Trigonal Zn3STe2 from first principles

The starting structure is that of ZnTe (P6_3mc), with 1/3 of the Te replaced by S in one ordered arrangement.

Structure relaxed by PBEsol in the program GPAW. Relaxed separately: the machine-learned potential MACE-MPA-0.

Computing times, on virtual CPUs of a shared server
Method | k-points | One run
PBEsol (GPAW) | 8×8×1 | 3.4 min on 2 CPUs
MACE-MPA-0 | n/a | under 1 s on 1 CPU
One run is the wall time to compute the 12-atom cell from scratch, at fixed geometry with those k-points, plus any analysis of its bands, orbitals and charges, which differs between methods.

The formation energy's elemental references include the S8 molecule.

Method | Formation energy (eV/atom) | Bulk modulus (GPa) | Shear modulus (GPa)
PBEsol | −0.476 | 56 | 25
MACE-MPA-0 | −0.541 | 45 | 18

At 0 K, MACE-MPA-0 finds no imaginary vibration in a supercell of 48 atoms.

The crystal is trigonal (P3m1). Its primitive cell in extended XYZ format, in Å:
12
Lattice="4.1191 0 0 -2.0596 3.5673 0 0 0 20.2989" pbc="T T T"
S 0 0 6.038
S 0 0 12.599
Zn 2.06 1.189 0.114
Zn 0 0 3.717
Zn 2.06 1.189 6.655
Zn 0 0 10.279
Zn 2.06 1.189 13.215
Zn 0 0 16.825
Te 2.06 1.189 2.719
Te 2.06 1.189 9.282
Te 2.06 1.189 15.844
Te 0 0 19.431